Relaxed structures: MgSe

In MgSe, a fraction x of the Mg atoms was replaced by Ca. Every composition used one cell of 8 atoms with 4 of these sites, and the atoms and the lattice relaxed.

CaMg3Se4 (Cm), relaxed in PBEsol (our DFT code):
{"group": "Cm", "cell": {"a": 15.616, "b": 4.325, "c": 7.592, "beta": 119.0}, "sites": [["Ca", "2a", 0.4934, 0.5, 0.3237], ["Mg", "2a", 0.002, 0.5, 0.8388], ["Mg", "2a", 0.2422, 0, 0.9054], ["Mg", "2a", 0.2548, 0.5, 0.4259], ["Se", "2a", 0.1936, 0.5, 0.0336], ["Se", "2a", 0.198, 0, 0.5281], ["Se", "2a", 0.4289, 0, 0.0723], ["Se", "2a", 0.444, 0.5, 0.629]]}

CaMgSe2 (C2/m), relaxed in PBEsol (our DFT code):
{"group": "C2/m", "cell": {"a": 14.016, "b": 4.647, "c": 8.366, "beta": 126.21}, "sites": [["Ca", "4i", 0.1243, 0, 0.7873], ["Mg", "4i", 0.1244, 0.5, 0.2886], ["Se", "4i", 0.1207, 0.5, 0.973], ["Se", "4i", 0.1308, 0, 0.4507]]}

CaMgSe2 (C2/m), relaxed in LDA (VASP):
{"group": "C2/m", "cell": {"a": 13.869, "b": 4.585, "c": 8.294, "beta": 126.27}, "sites": [["Ca", "4i", 0.1243, 0, 0.7869], ["Mg", "4i", 0.1242, 0.5, 0.2885], ["Se", "4i", 0.1208, 0.5, 0.9734], ["Se", "4i", 0.1308, 0, 0.4514]]}

Ca3MgSe4 (Imm2), relaxed in PBEsol (our DFT code):
{"group": "Imm2", "cell": {"a": 4.81, "b": 11.47, "c": 8.499}, "sites": [["Ca", "2b", 0, 0.5, 0.6658], ["Ca", "4d", 0, 0.2507, 0.3351], ["Mg", "2a", 0, 0, 0.6639], ["Se", "2a", 0, 0, 0.3506], ["Se", "2b", 0, 0.5, 0.3191], ["Se", "4d", 0, 0.2456, 0.6652]]}

Ca3MgSe4 (Imm2), relaxed in LDA (VASP):
{"group": "Imm2", "cell": {"a": 4.743, "b": 11.338, "c": 8.418}, "sites": [["Ca", "2a", 0, 0, 0.3348], ["Ca", "4d", 0, 0.2495, 0.6647], ["Mg", "2b", 0, 0.5, 0.3359], ["Se", "2a", 0, 0, 0.6802], ["Se", "2b", 0, 0.5, 0.6493], ["Se", "4d", 0, 0.2543, 0.3352]]}

CaSe (P63/mmc), relaxed in r2SCAN (our DFT code):
{"group": "P6_3/mmc", "cell": {"a": 5.005, "c": 5.877}, "sites": [["Ca", "2d", "1/3", "2/3", 0.75], ["Se", "2c", "1/3", "2/3", 0.25]]}
